Relaxed structures: TiSi

Films of TiSi with (010) faces were cut to different thicknesses. Each has the bulk's composition, and bare surfaces. The in-plane lattice was held at the bulk's, and all atoms relaxed.

The (010) surface of TiSi (Pnma), 11.0 Å film, relaxed in PBE (Quantum ESPRESSO):
24
Lattice="5.007 0 0 0 6.5317 0 0 0 22.1294" pbc="T T F"
Si 3.062 0.24 6.406
Si 4.449 3.506 6.406
Ti 0.575 1.121 6.676
Ti 1.929 4.387 6.676
Ti 3.127 2.106 8.282
Ti 4.384 5.371 8.282
Si 0.709 2.976 8.352
Si 1.794 6.242 8.352
Si 3.237 0.286 10.149
Si 4.274 3.552 10.149
Ti 0.643 1.152 10.162
Ti 1.86 4.418 10.162
Ti 3.147 2.114 11.968
Si 0.733 2.98 11.98
Ti 4.364 5.38 11.968
Si 1.77 6.246 11.98
Si 3.213 0.289 13.777
Ti 0.623 1.16 13.847
Si 4.298 3.555 13.777
Ti 1.88 4.426 13.847
Ti 3.078 2.144 15.453
Ti 4.432 5.41 15.453
Si 0.558 3.026 15.724
Si 1.945 6.291 15.724
